Tetragonal PtCdSeTe from first principles

This crystal was built from SnGeSeTe (P4/mmm; itself made from GeSe by substitution) by replacing Sn by Pt, then replacing Ge by Cd.

The geometry is from r2SCAN (our DFT code, 500 eV cutoff) under symmetry constraints. Single-point runs followed with LDA (Quantum ESPRESSO). Values from PBEsol (our DFT code) and the machine-learned potential PET-OMAD-S follow a separate relaxation.

Computing times, on virtual CPUs of a shared Intel Xeon (Granite Rapids) server
Method | k-points | One run
r2SCAN (our DFT code) | 9×9×6 | 1.7 min on 1 CPU
r2SCAN (GPAW) | 9×9×6 | not given
PBEsol (our DFT code) | 9×9×6 | 32 s on 1 CPU
LDA (Quantum ESPRESSO) | 9×9×6 | not given
r2SCAN+SOC (our DFT code) | 9×9×6 | 3.1 min on 2 CPUs
PET-OMAD-S | n/a | under 1 s on 1 CPU
One run is the wall time to compute the 4-atom cell from scratch, at fixed geometry with those k-points, plus any analysis of its bands, orbitals and charges, which differs between methods.

A machine-learned potential finds that this structure, once disturbed, distorts and gains at least 52 meV per atom. The Fermi velocity is from interpolated bands, which at times puts it 10 to 20% too low. The density of states is a broadened average over interpolated bands, and can be 20% or more from the value at the Fermi level itself.

The crystal is tetragonal (P4/mmm). Its primitive cell in POSCAR format:
PtCdSeTe
1.0
3.945 0 0
0 3.945 0
0 0 5.7184
Cd Se Pt Te
1 1 1 1
Direct
0 0 0
0.5 0.5 0
0.5 0.5 0.5
0 0 0.5

At 0 K, PBEsol finds no imaginary vibration at the zone centre, though PET-OMAD-S finds a vibration that is very soft or unstable.

Property | r2SCAN | PBEsol | PET-OMAD-S | LDA
Formation energy (eV/atom) | −0.276 | −0.189 | −0.160 | n/a
Volume per atom (Å³) | 22.25 | 21.55 | 21.68 | n/a
Bulk modulus (GPa) | n/a | 98 | 97 | n/a
Density of states at E_F (states/eV per atom) | 0.32 | 0.39 | n/a | 0.42
Shear modulus (GPa) | n/a | 33 | 28 | n/a
Debye temperature from elasticity (K) | n/a | 220 | 203 | n/a
Highest phonon at Γ (cm⁻¹) | n/a | 179 | 186 | n/a
Mean Fermi velocity (10⁵ m/s) | 9.9 | 9.0 | n/a | 8.7

It has no band gap in r2SCAN.